Relaxed structures from a DFT study of Si on N's site in Ta3N5 (Cmcm)

They can include metastable forms and reference structures, such as a clean host or a free molecule. Learned potentials proposed many of the starting structures, and made any amorphous part.

A periodic cell (N49SiTa30, charge +2, atomic moments summing to 0.7 μB), relaxed in r2SCAN:
80
Lattice="0 -10.2616 0 0 0 10.2984 -9.6807 -5.1308 0" pbc="T T T"
Ta -7.638 -11.773 0.543
Ta -2.06 -6.639 0.521
Ta -3.814 -11.648 0.629
Ta -9.677 -6.459 0.631
Ta -5.869 -6.511 0.617
N -5.77 -12.195 0.756
N -7.77 -7.164 0.753
N -3.921 -7.07 0.753
N -1.908 -2.042 0.755
N -8.181 -9.83 1.2
N -3.835 -9.789 1.202
N -0.001 -9.731 1.224
N -5.838 -4.654 1.208
N -1.494 -4.709 1.191
Si -9.68 -10.491 1.912
N -7.723 -12.699 2.513
Ta -0.013 -8.129 2.511
N -1.961 -7.568 2.502
Ta -3.89 -8.279 2.584
Ta -7.773 -8.222 2.629
N -5.828 -7.617 2.565
N -9.679 -7.459 2.592
Ta -5.803 -3.146 2.584
Ta -1.911 -3.096 2.623
N -3.851 -2.474 2.562
N -9.67 -14.849 3.915
N -7.728 -9.801 3.905
N -3.878 -9.803 3.918
N -5.794 -4.672 3.921
N -1.935 -4.672 3.893
N -5.809 -12.262 4.373
N -7.748 -7.11 4.382
N -3.871 -7.131 4.373
N -1.933 -1.982 4.381
Ta -3.881 -11.649 4.53
N -0.002 -7.106 4.459
Ta -5.793 -6.517 4.533
Ta -9.678 -6.436 4.495
Ta -7.746 -11.666 4.555
Ta -1.932 -6.526 4.552
Ta -7.749 -8.906 5.762
Ta -3.88 -8.919 5.763
Ta 0 -8.885 5.765
Ta -5.8 -3.787 5.766
Ta -1.929 -3.769 5.756
N -7.728 -13.426 5.92
N -9.679 -8.293 5.899
N -5.806 -8.312 5.906
N -1.947 -8.3 5.921
N -3.868 -3.182 5.905
N -7.747 -10.757 6.372
N -3.875 -10.774 6.367
N -5.804 -5.642 6.369
N -1.94 -5.625 6.363
N -0.002 -0.48 6.367
N -5.808 -12.994 7.74
N -9.678 -12.942 7.743
Ta -7.731 -12.271 7.709
Ta -3.871 -12.305 7.715
N -7.741 -7.874 7.719
N -3.871 -7.863 7.735
Ta -9.671 -7.163 7.683
Ta -5.791 -7.173 7.714
Ta -1.931 -7.142 7.701
N -1.935 -2.745 7.719
N -7.651 -10.761 9.075
N -3.849 -10.774 9.062
N -5.841 -5.636 9.066
N -2.041 -5.628 9.061
N -0.015 -0.499 9.071
N -9.678 -8.283 9.478
N -7.765 -13.404 9.595
Ta -7.785 -8.896 9.627
Ta -3.911 -8.938 9.643
Ta -0.009 -8.932 9.637
N -5.828 -8.322 9.556
N -1.928 -8.272 9.588
Ta -1.902 -3.765 9.625
N -3.855 -3.196 9.558
Ta -5.779 -3.793 9.654

A periodic cell (N49SiTa30, charge +5), relaxed in r2SCAN:
80
Lattice="0 -10.2616 0 0 0 10.2984 -9.6807 -5.1308 0" pbc="T T T"
Ta -3.848 -11.58 0.621
Ta -7.641 -11.532 0.636
Ta -5.838 -6.562 0.573
Ta -1.998 -6.514 0.624
Ta -0.042 -1.444 0.567
N -7.772 -7.13 0.731
N -5.776 -12.186 0.757
N -3.897 -7.032 0.765
N -1.939 -1.966 0.78
Si -7.798 -14.279 1.058
N -9.371 -14.907 1.191
N -7.743 -9.747 1.249
N -3.868 -9.739 1.215
N -1.847 -4.657 1.226
N -6.223 -4.639 1.193
N -7.84 -12.967 2.239
N -1.979 -7.549 2.53
Ta -7.765 -8.22 2.593
Ta -3.917 -8.229 2.582
N -5.837 -7.512 2.566
Ta -1.909 -3.129 2.586
N -3.841 -2.46 2.572
N -0.006 -2.384 2.583
Ta -0.176 -8.271 2.691
Ta -5.681 -3.069 2.66
N -7.771 -9.754 3.945
N -3.873 -9.751 3.926
N -0.169 -9.776 3.932
N -5.707 -4.62 3.913
N -1.944 -4.63 3.939
N -9.665 -12.208 4.302
N -5.886 -12.174 4.275
N -7.76 -7.089 4.408
N -3.873 -7.074 4.381
N -1.973 -1.959 4.394
Ta -3.878 -11.585 4.544
Ta -5.808 -6.495 4.519
Ta -0.037 -1.39 4.532
Ta -7.782 -11.547 4.643
Ta -1.969 -6.454 4.558
Ta -5.845 -3.758 5.749
Ta -3.865 -8.857 5.766
Ta -0.006 -8.897 5.771
Ta -7.752 -8.795 5.775
Ta -1.986 -3.716 5.772
N -7.764 -13.379 5.92
N -1.92 -8.253 5.922
N -5.8 -8.238 5.9
N -3.934 -3.115 5.923
N -0.031 -3.125 5.899
N -7.764 -10.712 6.407
N -3.9 -10.714 6.369
N -9.624 -5.593 6.373
N -5.895 -5.578 6.362
N -1.982 -5.581 6.376
Ta -7.768 -12.216 7.736
Ta -3.848 -12.232 7.709
N -7.754 -7.822 7.721
N -3.878 -7.791 7.729
Ta -5.8 -7.096 7.694
Ta -1.979 -7.088 7.702
N -1.958 -2.672 7.713
Ta -0.033 -1.99 7.687
N -9.677 -12.975 7.764
N -5.862 -12.951 7.789
N -7.784 -10.756 9.106
N -3.885 -10.723 9.076
N -5.667 -5.586 9.074
N -1.875 -5.616 9.084
N -0.248 -0.494 9.074
Ta -0.158 -8.893 9.497
N -5.834 -8.227 9.546
Ta -5.696 -3.72 9.538
N -3.839 -3.164 9.549
N -0.006 -3.117 9.535
Ta -7.77 -8.844 9.648
N -1.983 -8.253 9.586
N -7.81 -13.509 9.748
Ta -3.914 -8.876 9.666
Ta -1.917 -3.784 9.695

A periodic cell (N49SiTa30, charge +4, atomic moments summing to 0.7 μB), relaxed in r2SCAN:
80
Lattice="0 -10.2616 0 0 0 10.2984 -9.6807 -5.1308 0" pbc="T T T"
Ta -5.839 -6.493 0.629
Ta -7.677 -11.702 0.747
Ta -3.861 -11.629 0.657
Ta -2.042 -6.565 0.731
Ta 0.001 -1.389 0.671
N -5.806 -12.188 0.766
N -7.754 -7.131 0.782
N -3.897 -7.059 0.776
N -1.933 -2.002 0.781
N -7.711 -9.812 1.234
N -3.85 -9.776 1.237
N -0.041 -9.723 1.228
N -2.017 -4.673 1.233
N -5.852 -4.644 1.234
N -7.821 -12.692 2.528
N -1.852 -7.554 2.493
Ta -7.752 -8.291 2.609
Ta -3.9 -8.273 2.604
N -5.806 -7.618 2.588
Ta -1.948 -3.153 2.615
Ta -5.808 -3.145 2.599
N -3.884 -2.462 2.59
N -0.005 -2.422 2.597
Ta -0.004 -8.35 2.688
N -7.811 -9.805 3.948
N -3.865 -9.801 3.933
N -5.814 -4.672 3.93
N -1.846 -4.668 3.948
N -9.658 -14.945 3.989
N -5.851 -12.267 4.395
N -7.732 -7.137 4.41
N -3.829 -7.126 4.369
N -1.952 -2.012 4.42
Ta -3.898 -11.668 4.529
N -0.006 -7.142 4.457
Ta -5.79 -6.535 4.533
Ta -7.758 -11.625 4.562
Ta -1.922 -6.484 4.564
Ta 0.001 -1.47 4.581
Ta 0 -8.957 5.764
Ta -7.723 -8.888 5.788
Ta -3.894 -8.945 5.766
Ta -5.785 -3.805 5.763
Ta -1.958 -3.749 5.795
N -9.675 -8.301 5.928
N -5.794 -8.3 5.908
N -3.883 -3.171 5.915
N -7.767 -13.47 6.022
N -1.915 -8.34 6.016
N -7.601 -10.755 6.389
N -3.897 -10.769 6.38
N -5.79 -5.641 6.374
N -2.092 -5.624 6.386
N -0.021 -0.509 6.41
Ta -7.583 -12.3 7.643
Ta -2.092 -7.173 7.641
N -5.752 -12.978 7.746
Ta -3.83 -12.279 7.74
N -7.749 -7.869 7.744
N -3.93 -7.839 7.75
Ta -9.672 -7.171 7.745
Ta -5.839 -7.152 7.731
N -1.928 -2.736 7.738
N -0.003 -7.518 7.942
N -3.829 -10.756 9.094
N -8.107 -10.707 9.069
N -9.65 -5.606 9.074
N -5.845 -5.623 9.089
N -1.57 -5.575 9.076
Si 0 -6.228 9.181
N -7.745 -13.374 9.58
N -5.815 -8.312 9.567
N -1.943 -8.242 9.581
N -3.872 -3.168 9.568
N -0.005 -3.076 9.598
Ta -0.002 -8.95 9.699
Ta -3.866 -8.921 9.699
Ta -7.736 -8.815 9.75
Ta -5.823 -3.778 9.697
Ta -1.955 -3.673 9.762

A periodic cell (N49SiTa30, charge +7), relaxed in r2SCAN:
80
Lattice="0 -10.2616 0 0 0 10.2984 -9.6807 -5.1308 0" pbc="T T T"
Ta -3.788 -11.555 0.616
Ta -7.459 -11.49 0.613
Ta -5.91 -6.51 0.573
Ta -2.184 -6.471 0.637
Ta -0.037 -1.461 0.61
N -7.788 -7.125 0.736
N -5.703 -12.176 0.762
N -3.974 -6.946 0.783
N -1.933 -1.976 0.788
Si -7.864 -14.203 1.023
N -9.444 -14.841 1.121
N -7.711 -9.729 1.238
N -3.876 -9.708 1.191
N -6.304 -4.585 1.181
N -1.891 -4.641 1.227
N -7.969 -12.865 2.159
N -1.918 -7.582 2.408
Ta -3.93 -8.26 2.603
Ta -7.755 -8.239 2.603
N -9.679 -7.509 2.577
N -5.829 -7.534 2.559
Ta -1.904 -3.145 2.6
N -3.835 -2.487 2.587
Ta -5.655 -3.084 2.672
Ta -0.187 -8.36 2.805
N -7.779 -9.763 3.942
N -3.858 -9.762 3.924
N -5.705 -4.63 3.905
N -1.92 -4.641 3.941
N -0.177 -9.827 3.976
N -9.677 -12.244 4.348
N -5.903 -12.18 4.25
N -7.738 -7.099 4.411
N -3.84 -7.088 4.351
N -1.967 -1.97 4.407
Ta -3.875 -11.604 4.548
Ta -5.792 -6.509 4.523
Ta -7.793 -11.553 4.643
Ta -1.955 -6.452 4.587
Ta -0.019 -1.436 4.574
Ta -5.85 -3.769 5.748
Ta -3.843 -8.871 5.768
Ta -0.003 -8.911 5.825
Ta -7.72 -8.806 5.772
Ta -1.991 -3.713 5.77
N -7.762 -13.388 5.929
N -1.921 -8.264 5.937
N -5.775 -8.236 5.906
N -0.019 -3.151 5.898
N -3.94 -3.114 5.915
N -7.753 -10.714 6.4
N -3.901 -10.723 6.367
N -9.605 -5.623 6.392
N -5.868 -5.587 6.358
N -1.981 -5.583 6.378
Ta -7.767 -12.207 7.73
Ta -3.847 -12.241 7.696
N -7.733 -7.833 7.722
N -0.008 -7.845 7.738
Ta -5.787 -7.099 7.695
Ta -1.97 -7.063 7.711
N -1.962 -2.704 7.713
Ta -0.022 -2.044 7.679
N -5.865 -12.947 7.789
N -3.853 -7.803 7.759
N -0.278 -0.551 9.042
N -7.731 -10.731 9.091
N -3.832 -10.714 9.068
N -5.714 -5.566 9.07
N -1.922 -5.606 9.088
Ta -0.173 -8.999 9.404
Ta -5.692 -3.703 9.524
Ta -3.904 -8.878 9.631
Ta -7.755 -8.827 9.632
N -5.816 -8.211 9.568
N -3.847 -3.152 9.553
N -0.004 -3.108 9.551
N -7.884 -13.403 9.746
N -1.918 -8.217 9.696
Ta -1.918 -3.768 9.684

A periodic cell (N49SiTa30, charge +6, atomic moments summing to 0.5 μB), relaxed in r2SCAN:
80
Lattice="0 -10.2616 0 0 0 10.2984 -9.6807 -5.1308 0" pbc="T T T"
Ta -3.821 -11.569 0.62
Ta -7.555 -11.511 0.63
Ta -5.86 -6.544 0.576
Ta -2.07 -6.493 0.632
Ta -0.037 -1.456 0.591
N -7.777 -7.122 0.733
N -5.748 -12.175 0.755
N -3.919 -7 0.771
N -1.937 -1.968 0.782
Si -7.826 -14.246 1.039
N -9.409 -14.869 1.152
N -7.718 -9.733 1.244
N -3.874 -9.726 1.205
N -6.256 -4.616 1.184
N -1.875 -4.647 1.225
N -7.886 -12.93 2.212
N -1.958 -7.568 2.49
Ta -7.76 -8.225 2.597
Ta -3.924 -8.243 2.592
N -5.834 -7.516 2.563
Ta -1.912 -3.134 2.592
N -3.842 -2.47 2.576
N -0.003 -2.379 2.578
Ta -5.675 -3.078 2.669
Ta -0.182 -8.315 2.753
N -7.775 -9.757 3.943
N -3.869 -9.756 3.925
N -5.709 -4.623 3.909
N -1.935 -4.634 3.939
N -0.175 -9.797 3.95
N -9.67 -12.223 4.327
N -5.893 -12.177 4.267
N -7.751 -7.092 4.409
N -3.861 -7.081 4.37
N -1.971 -1.963 4.398
Ta -3.878 -11.593 4.546
Ta -5.802 -6.501 4.522
Ta -7.785 -11.549 4.644
Ta -1.965 -6.454 4.568
Ta -0.03 -1.411 4.553
Ta -3.857 -8.865 5.767
Ta -0.005 -8.9 5.801
Ta -7.737 -8.8 5.772
Ta -5.848 -3.761 5.751
Ta -1.989 -3.718 5.771
N -7.764 -13.383 5.925
N -1.922 -8.258 5.929
N -5.79 -8.237 5.902
N -3.936 -3.115 5.919
N -0.026 -3.135 5.896
N -7.757 -10.712 6.404
N -3.9 -10.719 6.368
N -9.618 -5.606 6.38
N -5.885 -5.581 6.361
N -1.984 -5.583 6.376
Ta -7.766 -12.212 7.735
Ta -3.848 -12.235 7.704
N -7.747 -7.828 7.72
N -3.868 -7.798 7.742
N -0.001 -7.848 7.748
Ta -5.795 -7.099 7.694
Ta -1.977 -7.078 7.705
N -1.96 -2.688 7.713
Ta -0.027 -2.017 7.681
N -5.862 -12.949 7.788
N -7.765 -10.743 9.101
N -3.863 -10.72 9.073
N -5.681 -5.579 9.071
N -1.892 -5.612 9.085
N -0.251 -0.517 9.055
Ta -0.168 -8.947 9.45
Ta -5.693 -3.716 9.529
N -0.006 -3.108 9.543
Ta -7.764 -8.834 9.639
N -5.828 -8.218 9.555
N -1.958 -8.245 9.629
N -3.843 -3.158 9.551
N -7.841 -13.463 9.746
Ta -3.911 -8.878 9.65
Ta -1.919 -3.776 9.687

A periodic cell (N49SiTa30, charge +7), relaxed in r2SCAN:
80
Lattice="0 -10.2616 0 0 0 10.2984 -9.6807 -5.1308 0" pbc="T T T"
Si -2.121 -6.82 0.473
Ta -5.83 -6.581 0.48
Ta -7.502 -11.679 0.568
Ta -3.739 -11.68 0.571
Ta -9.602 -6.548 0.617
N -5.705 -12.212 0.714
N -7.696 -7.115 0.749
N -1.857 -2.06 0.726
N -3.811 -6.864 0.967
N -9.585 -14.877 1.087
N -3.768 -9.795 1.093
N -7.736 -9.822 1.168
N -5.435 -4.684 1.238
N -2.326 -4.606 1.303
N -1.6 -7.48 2.047
N -7.818 -12.733 2.341
Ta -3.757 -5.331 2.427
Ta -3.89 -8.435 2.506
Ta -7.702 -8.345 2.537
N -5.745 -7.75 2.534
N -3.857 -2.428 2.549
Ta -9.649 -13.562 2.592
Ta -5.812 -13.326 2.566
N -9.611 -7.583 2.554
Ta -1.849 -3.049 2.579
N -5.439 -4.698 3.804
N -7.717 -9.81 3.916
N -0.089 -9.828 3.938
N -3.701 -6.885 3.946
N -2.159 -4.67 3.861
N -3.753 -9.779 3.962
N -9.651 -12.269 4.346
N -5.831 -12.302 4.32
N -7.67 -7.088 4.337
N -1.907 -2.012 4.39
Ta -3.848 -11.688 4.499
Ta -7.761 -11.645 4.543
Ta -9.61 -6.557 4.539
Ta -5.776 -6.597 4.527
Ta -1.805 -6.497 4.642
Ta -7.668 -8.925 5.745
Ta -5.789 -3.779 5.744
Ta -9.662 -14.081 5.775
Ta -3.789 -9.012 5.823
N -9.619 -8.329 5.844
N -5.678 -8.271 5.811
Ta -1.912 -3.708 5.791
N -7.725 -13.47 5.876
N -1.922 -8.232 5.879
N -3.86 -3.139 5.865
N -7.687 -10.78 6.345
N -5.802 -5.643 6.298
N -3.869 -10.803 6.382
N -9.631 -5.667 6.368
N -1.814 -5.587 6.412
N -5.798 -13.082 7.71
N -9.671 -13.011 7.705
Ta -7.733 -12.304 7.704
N -7.653 -7.886 7.676
N -3.792 -7.832 7.727
Ta -9.602 -7.244 7.683
Ta -5.75 -7.148 7.667
N -1.896 -2.84 7.712
Ta -3.834 -2.116 7.7
Ta -1.869 -7.097 7.757
N -7.655 -10.777 9.012
N -3.787 -10.813 8.995
N -5.904 -5.617 9.034
N -0.014 -0.587 9.009
N -1.761 -5.768 9.395
Ta -9.675 -14.185 9.512
Ta -3.817 -9.012 9.526
N -9.627 -8.32 9.534
N -3.836 -3.178 9.516
N -7.779 -13.394 9.62
Ta -7.702 -8.947 9.639
N -5.712 -8.273 9.556
Ta -5.774 -3.773 9.601
N -1.894 -8.266 9.668
Ta -1.893 -3.826 9.704

A periodic cell (N49SiTa30, charge +5), relaxed in r2SCAN:
80
Lattice="0 -10.2616 0 0 0 10.2984 -9.6807 -5.1308 0" pbc="T T T"
Ta -3.839 -11.62 0.641
Ta -5.848 -6.487 0.638
Ta -7.613 -11.68 0.737
Ta -2.069 -6.561 0.73
Ta -9.679 -6.518 0.676
N -5.778 -12.192 0.77
N -7.758 -7.131 0.786
N -3.908 -7.062 0.77
N -1.924 -2.002 0.788
N -9.679 -14.833 1.203
N -7.65 -9.799 1.23
N -3.834 -9.774 1.231
N -2.027 -4.673 1.227
N -5.847 -4.642 1.23
N -7.853 -12.682 2.472
N -1.833 -7.557 2.469
Ta -7.745 -8.292 2.614
Ta -3.902 -8.283 2.607
N -5.8 -7.62 2.582
Ta -5.784 -3.153 2.61
Ta -1.946 -3.164 2.613
N -3.886 -2.484 2.583
N -0.003 -2.424 2.597
Ta -0.004 -8.384 2.708
N -3.855 -9.805 3.933
N -5.81 -4.675 3.932
N -1.839 -4.672 3.949
N -7.824 -9.803 3.95
N -0.002 -9.824 3.999
N -5.864 -12.264 4.364
N -7.727 -7.135 4.405
N -3.82 -7.131 4.361
N -1.958 -2.009 4.408
Ta -3.899 -11.668 4.539
N -0.003 -7.15 4.454
Ta -5.784 -6.54 4.538
Ta -7.769 -11.617 4.57
Ta -1.917 -6.484 4.57
Ta 0 -1.485 4.584
Ta 0.001 -8.962 5.776
Ta -7.717 -8.884 5.794
Ta -3.886 -8.941 5.764
Ta -5.789 -3.81 5.764
Ta -1.962 -3.749 5.793
N -9.676 -8.298 5.919
N -5.789 -8.298 5.91
N -3.885 -3.167 5.908
N -7.767 -13.466 6.025
N -1.908 -8.336 6.026
N -7.603 -10.754 6.391
N -3.908 -10.768 6.374
N -5.788 -5.639 6.374
N -2.094 -5.623 6.388
N -0.004 -0.513 6.408
Ta -7.581 -12.299 7.65
Ta -2.09 -7.166 7.649
N -5.75 -12.975 7.743
Ta -3.83 -12.281 7.737
N -7.749 -7.876 7.741
Ta -9.675 -7.177 7.743
Ta -5.836 -7.152 7.736
N -1.927 -2.743 7.733
N -3.926 -7.836 7.75
N 0 -7.511 7.953
N -3.829 -10.755 9.09
N -8.105 -10.707 9.09
N -9.674 -5.618 9.066
N -5.851 -5.624 9.091
N -1.566 -5.576 9.088
Si -9.677 -11.36 9.208
N -7.737 -13.375 9.581
N -5.813 -8.305 9.565
N -1.94 -8.241 9.587
N -3.865 -3.166 9.563
N -0.002 -3.069 9.603
Ta -9.68 -14.097 9.666
Ta -3.864 -8.915 9.691
Ta -7.733 -8.801 9.75
Ta -5.82 -3.782 9.691
Ta -1.955 -3.672 9.758

A periodic cell (N49SiTa30, charge +4, atomic moments summing to 0.6 μB), relaxed in r2SCAN:
80
Lattice="0 -10.2616 0 0 0 10.2984 -9.6807 -5.1308 0" pbc="T T T"
Ta -7.562 -11.743 0.563
Ta -3.789 -11.625 0.641
Ta -2.117 -6.614 0.552
Ta -5.886 -6.497 0.631
Ta -9.675 -6.499 0.655
N -5.739 -12.172 0.769
N -7.77 -7.172 0.772
N -3.942 -7.038 0.771
N -1.906 -2.038 0.773
N -8.186 -9.817 1.213
N -3.833 -9.764 1.21
N -0.002 -9.694 1.177
N -1.506 -4.69 1.211
N -5.851 -4.636 1.217
Si -0.004 -5.358 1.794
N -7.751 -12.716 2.485
N -1.927 -7.585 2.486
Ta -3.88 -8.285 2.609
Ta -0.004 -8.263 2.621
N -5.814 -7.603 2.582
Ta -5.809 -3.152 2.615
N -3.867 -2.458 2.576
N -0.001 -2.348 2.597
Ta -7.742 -8.209 2.655
Ta -1.943 -3.077 2.651
N -9.663 -14.887 3.941
N -7.743 -9.791 3.908
N -3.876 -9.792 3.939
N -5.79 -4.661 3.942
N -1.92 -4.659 3.905
N -5.826 -12.247 4.38
N -7.74 -7.106 4.398
N -3.855 -7.114 4.38
N 0.001 -7.11 4.422
N -1.942 -1.975 4.395
Ta -3.898 -11.642 4.55
Ta -9.68 -6.478 4.54
Ta -7.746 -11.646 4.568
Ta -5.78 -6.511 4.551
Ta -1.934 -6.512 4.561
Ta -9.678 -14.013 5.798
Ta -7.736 -8.885 5.773
Ta -3.862 -8.911 5.783
Ta -5.812 -3.778 5.788
Ta -1.939 -3.752 5.771
N -7.738 -13.412 5.934
N -9.676 -8.287 5.906
N -5.795 -8.296 5.926
N -1.935 -8.282 5.935
N -3.877 -3.165 5.922
N -3.882 -10.76 6.384
N -7.751 -10.741 6.373
N -5.801 -5.63 6.385
N -1.929 -5.61 6.369
N -0.014 -0.477 6.381
N -9.676 -12.931 7.747
Ta -3.885 -12.29 7.725
Ta -7.731 -12.238 7.719
N -7.736 -7.871 7.733
Ta -9.673 -7.164 7.689
Ta -5.779 -7.159 7.724
Ta -1.928 -7.104 7.714
N -1.937 -2.741 7.732
N -5.82 -12.973 7.764
N -3.851 -7.842 7.765
N -3.815 -10.757 9.074
N -7.623 -10.733 9.092
N -9.677 -5.63 9.057
N -5.86 -5.623 9.078
N -2.059 -5.6 9.088
N -9.679 -8.223 9.516
Ta 0 -8.967 9.588
Ta -7.766 -8.863 9.61
N -5.814 -8.309 9.576
Ta -1.918 -3.73 9.613
N -3.863 -3.175 9.577
N -7.785 -13.359 9.65
Ta -3.9 -8.927 9.65
N -1.893 -8.23 9.651
Ta -5.781 -3.792 9.667

A periodic cell (N49SiTa30, charge +3), relaxed in r2SCAN:
80
Lattice="0 -10.2616 0 0 0 10.2984 -9.6807 -5.1308 0" pbc="T T T"
Ta -7.589 -11.773 0.526
Ta -2.124 -6.639 0.507
Ta -3.804 -11.646 0.617
Ta -5.9 -6.517 0.61
Ta -0.007 -1.341 0.63
N -5.752 -12.203 0.741
N -7.79 -7.188 0.746
N -3.96 -7.078 0.743
N -1.915 -2.059 0.747
N -8.219 -9.853 1.189
N -3.846 -9.789 1.193
N -0.022 -9.728 1.205
N -5.859 -4.659 1.199
N -1.489 -4.726 1.181
Si -0.017 -5.416 1.868
N -7.738 -12.7 2.478
Ta -0.024 -8.139 2.524
N -1.974 -7.572 2.477
Ta -3.901 -8.287 2.58
Ta -7.774 -8.237 2.627
N -5.839 -7.62 2.559
Ta -5.816 -3.157 2.588
Ta -1.942 -3.102 2.625
N -3.871 -2.479 2.552
N -0.014 -2.379 2.581
N -9.679 -14.862 3.909
N -7.769 -9.814 3.894
N -3.893 -9.808 3.913
N -5.805 -4.676 3.917
N -1.929 -4.679 3.885
N -5.829 -12.267 4.362
N -7.76 -7.12 4.371
N -3.878 -7.135 4.366
N -1.949 -1.988 4.367
Ta -3.903 -11.655 4.525
N -0.011 -7.123 4.459
Ta -5.803 -6.525 4.525
Ta -1.941 -6.536 4.54
Ta -0.011 -1.317 4.489
Ta -7.763 -11.675 4.558
Ta -7.762 -8.902 5.75
Ta -3.888 -8.924 5.755
Ta -0.012 -8.893 5.763
Ta -5.815 -3.796 5.765
Ta -1.942 -3.768 5.753
N -7.741 -13.433 5.92
N -5.819 -8.315 5.902
N -1.959 -8.304 5.921
N -3.882 -3.185 5.897
N -0.01 -3.171 5.894
N -7.759 -10.758 6.362
N -3.896 -10.777 6.36
N -5.812 -5.648 6.362
N -1.945 -5.627 6.352
N -0.021 -0.49 6.355
N -5.824 -12.997 7.74
Ta -7.742 -12.266 7.697
Ta -3.892 -12.308 7.704
N -7.753 -7.878 7.713
N -3.875 -7.868 7.74
N -0.009 -7.806 7.739
Ta -5.8 -7.179 7.704
Ta -1.942 -7.134 7.686
N -1.949 -2.752 7.71
Ta -0.004 -2.037 7.669
N -7.618 -10.755 9.072
N -3.841 -10.777 9.052
N -5.863 -5.644 9.056
N -2.1 -5.623 9.066
N -0.014 -0.504 9.065
N -5.838 -8.328 9.55
N -0.014 -3.148 9.469
N -7.778 -13.393 9.61
Ta -7.799 -8.888 9.604
Ta -3.93 -8.943 9.634
Ta -0.014 -8.944 9.618
N -1.927 -8.258 9.609
Ta -5.781 -3.811 9.648
Ta -1.915 -3.755 9.606
N -3.867 -3.194 9.553

A periodic cell (N49SiTa30, charge +5), relaxed in r2SCAN:
80
Lattice="0 -10.2616 0 0 0 10.2984 -9.6807 -5.1308 0" pbc="T T T"
Si -1.902 -6.48 0.425
Ta -7.824 -11.666 0.578
Ta -3.861 -11.718 0.565
Ta -5.776 -6.6 0.602
Ta -9.626 -6.541 0.579
N -1.903 -2.051 0.724
N -5.846 -12.21 0.779
N -7.67 -7.069 0.758
N -0.272 -7.033 0.993
N -3.754 -9.847 1.124
N -9.636 -14.962 1.185
N -7.822 -9.824 1.171
N -3.497 -6.942 1.205
N -5.433 -4.69 1.228
N -2.107 -4.736 1.256
Ta -9.51 -13.443 2.507
N -7.733 -12.876 2.513
Ta -4.055 -8.498 2.531
N -5.825 -7.918 2.494
N -9.629 -7.567 2.543
Ta -5.748 -3.079 2.537
Ta -1.83 -3.087 2.519
N -3.815 -2.547 2.545
Ta -7.785 -8.381 2.56
Ta -3.769 -5.293 2.56
N -7.791 -9.823 3.939
N -0.082 -9.799 3.934
N -5.438 -4.682 3.872
N -2.199 -4.664 3.893
N -3.726 -9.813 3.994
N -3.71 -6.951 3.955
N -0.091 -7.075 4.191
N -5.824 -12.225 4.301
N -7.68 -7.084 4.316
N -1.897 -2.036 4.365
Ta -3.847 -11.708 4.526
Ta -5.783 -6.582 4.516
Ta -9.633 -6.518 4.51
Ta -7.765 -11.674 4.553
Ta -1.878 -6.473 4.724
Ta -5.815 -3.82 5.745
N -7.769 -13.453 5.842
Ta -3.832 -9.033 5.845
Ta -0.033 -8.968 5.757
Ta -7.687 -8.934 5.771
N -5.713 -8.309 5.818
Ta -1.905 -3.703 5.801
N -9.624 -8.305 5.88
N -1.953 -8.248 5.891
N -3.879 -3.162 5.875
N -5.798 -5.668 6.334
N -7.716 -10.797 6.363
N -3.894 -10.831 6.394
N -9.662 -5.651 6.372
N -1.839 -5.57 6.45
N -5.834 -13.095 7.709
Ta -7.764 -12.349 7.719
N -7.667 -7.886 7.71
N -3.83 -7.896 7.722
N -0.012 -7.89 7.726
Ta -9.615 -7.195 7.71
Ta -5.737 -7.166 7.719
N -1.914 -2.791 7.716
Ta -3.897 -2.134 7.713
Ta -1.902 -7.148 7.779
N -3.847 -10.825 9.008
N -0.061 -0.515 9.035
N -7.748 -10.8 9.053
N -5.798 -5.671 9.071
N -1.894 -5.667 9.172
N -9.626 -8.322 9.528
N -3.88 -3.182 9.534
N -7.786 -13.452 9.589
Ta -3.805 -9.021 9.577
Ta -7.694 -8.936 9.637
N -5.701 -8.314 9.608
N -1.952 -8.197 9.637
Ta -0.059 -8.957 9.665
Ta -5.828 -3.824 9.672
Ta -1.913 -3.775 9.655
